Crystal record: ErNi2B2 (C2/c)

The starting structure is Materials Project mp-1079335.

VASP relaxed the atoms and the lattice in PBE, with PBE PAW potentials (B, Ni_pv, Er_3), a 520 eV cutoff, Gaussian smearing of 0.1 eV and 7×7×5 k-points along the computed cell's own vectors. The spins are collinear and spin–orbit coupling is left out, so no moment has an orbital part. An atom's moment is the part within a sphere round it, so the atoms' moments needn't add up to the cell's.

Computing times, on virtual CPUs of a shared Intel Xeon server
Method | k-points | Work | Runs | Total CPU time
PBE (VASP) | 7×7×5 | 1 cell of 10 atoms, relaxed | 6 | 3.4 h
A total includes any relaxation, mostly from another method's geometry, and further runs for band edges, spin states, other properties or references, whose cells and meshes can differ.

The 4f electrons of Er are frozen in the core, as in Er³⁺, so no computed moment includes theirs. By Hund's rules the free ion has 9 μB, from spin and orbit together, and a crystal's field can lower that. The PBE formation energy is against the pure elements, each relaxed by the same method, and has no fitted corrections. In a test on known compounds, such values lay typically 0.05 eV per atom from measured enthalpies, and over 0.18 in one case of ten. It doesn't show whether the crystal is stable against other compounds.

The crystal is monoclinic, C2/c (No. 15), with a = 8.362 Å, b = 5.197 Å, c = 6.861 Å, β = 126.9°. These and the sites are of the conventional cell, and the computed one has 10 atoms.

Element | Site | Position | Spin moment in PBE, without the 4f electrons of Er (μB)
B | 8f | 0.1696, 0.6744, 0.0226 | 0.00
Ni | 8f | 0.1278, 0.4050, 0.2001 | 0.00
Er | 4e | 0, 0.1180, 3/4 | 0.00

Net spin moment of the 10-atom cell, without the 4f electrons of Er: PBE gives 0.00 μB
Formation energy: PBE gives −0.573 eV/atom
Volume: PBE gives 11.92 Å³ per atom

In PBE the state given has no atom with a moment of 0.1 μB or more, and no gap or one of under 0.1 eV. Its spins started with sizes of 1.5 μB on Ni. The crystal was first relaxed from a start with parallel spins, and two other patterns of signs were then tried at that geometry. Both ended with much the same moments as the first. An order that wasn't tried may lie lower. The relaxation kept the symmetry of the atoms and their starting spins. Any distortions of under 0.02 Å were then averaged out.